Relaxed structures: LiNbRuPb

Superlattices of LiNbRuPb and LiNbFePb were built with (001) interfaces. Each has n planes of Ru and then n of Fe, and n was varied. Each stands free: its atoms and lattice relaxed, so the two kinds of layer share one in-plane lattice. The two pure crystals are given unstrained, in the same structure.

LiNbRuPb (F-43m), relaxed in HSE06 (VASP):
{"group": "F-43m", "cell": {"a": 6.35}, "sites": [["Li", "4a", 0, 0, 0], ["Nb", "4c", 0.25, 0.25, 0.25], ["Pb", "4d", 0.25, 0.25, 0.75], ["Ru", "4b", 0, 0, 0.5]]}

Li2Nb2FeRuPb2 (P-4m2), 1 + 1 superlattice, relaxed in PBEsol (VASP):
{"group": "P-4m2", "cell": {"a": 4.421, "c": 6.29}, "sites": [["Fe", "1b", 0.5, 0.5, 0], ["Li", "1a", 0, 0, 0], ["Li", "1c", 0.5, 0.5, 0.5], ["Nb", "2g", 0, 0.5, 0.7538], ["Pb", "2g", 0, 0.5, 0.2393], ["Ru", "1d", 0, 0, 0.5]]}

Li2Nb2FeRuPb2 (P-4m2), 1 + 1 superlattice, relaxed in r2SCAN (VASP):
{"group": "P-4m2", "cell": {"a": 4.448, "c": 6.333}, "sites": [["Fe", "1b", 0.5, 0.5, 0], ["Li", "1a", 0, 0, 0], ["Li", "1c", 0.5, 0.5, 0.5], ["Nb", "2g", 0, 0.5, 0.7539], ["Pb", "2g", 0, 0.5, 0.2392], ["Ru", "1d", 0, 0, 0.5]]}

Li2Nb2FeRuPb2 (P-4m2), 2 + 2 superlattice, relaxed in HSE06 (VASP):
{"group": "P-4m2", "cell": {"a": 4.42, "c": 12.563}, "sites": [["Fe", "2g", 0, 0.5, 0.6213], ["Li", "2g", 0, 0.5, 0.3789], ["Li", "2g", 0, 0.5, 0.871], ["Nb", "1b", 0.5, 0.5, 0], ["Nb", "1c", 0.5, 0.5, 0.5], ["Nb", "2e", 0, 0, 0.2566], ["Pb", "1a", 0, 0, 0], ["Pb", "1d", 0, 0, 0.5], ["Pb", "2f", 0.5, 0.5, 0.2584], ["Ru", "2g", 0, 0.5, 0.1287]]}

Li2Nb2FeRuPb2 (P-4m2), 2 + 2 superlattice, relaxed in PBEsol (VASP):
{"group": "P-4m2", "cell": {"a": 4.421, "c": 12.579}, "sites": [["Fe", "2g", 0, 0.5, 0.6214], ["Li", "2g", 0, 0.5, 0.3788], ["Li", "2g", 0, 0.5, 0.8711], ["Nb", "1b", 0.5, 0.5, 0], ["Nb", "1c", 0.5, 0.5, 0.5], ["Nb", "2e", 0, 0, 0.2564], ["Pb", "1a", 0, 0, 0], ["Pb", "1d", 0, 0, 0.5], ["Pb", "2f", 0.5, 0.5, 0.2583], ["Ru", "2g", 0, 0.5, 0.1286]]}

Li2Nb2FeRuPb2 (P-4m2), 2 + 2 superlattice, relaxed in r2SCAN (VASP):
{"group": "P-4m2", "cell": {"a": 4.449, "c": 12.665}, "sites": [["Fe", "2g", 0, 0.5, 0.6214], ["Li", "2g", 0, 0.5, 0.3786], ["Li", "2g", 0, 0.5, 0.8714], ["Nb", "1b", 0.5, 0.5, 0], ["Nb", "1c", 0.5, 0.5, 0.5], ["Nb", "2e", 0, 0, 0.2564], ["Pb", "1a", 0, 0, 0], ["Pb", "1d", 0, 0, 0.5], ["Pb", "2f", 0.5, 0.5, 0.2583], ["Ru", "2g", 0, 0.5, 0.1285]]}

LiNbFePb (F-43m), relaxed in PBEsol (VASP):
{"group": "F-43m", "cell": {"a": 6.171}, "sites": [["Fe", "4b", 0, 0, 0.5], ["Li", "4a", 0, 0, 0], ["Nb", "4c", 0.25, 0.25, 0.25], ["Pb", "4d", 0.25, 0.25, 0.75]]}

LiNbFePb (F-43m), relaxed in r2SCAN (VASP):
{"group": "F-43m", "cell": {"a": 6.209}, "sites": [["Fe", "4b", 0, 0, 0.5], ["Li", "4a", 0, 0, 0], ["Nb", "4c", 0.25, 0.25, 0.25], ["Pb", "4d", 0.25, 0.25, 0.75]]}
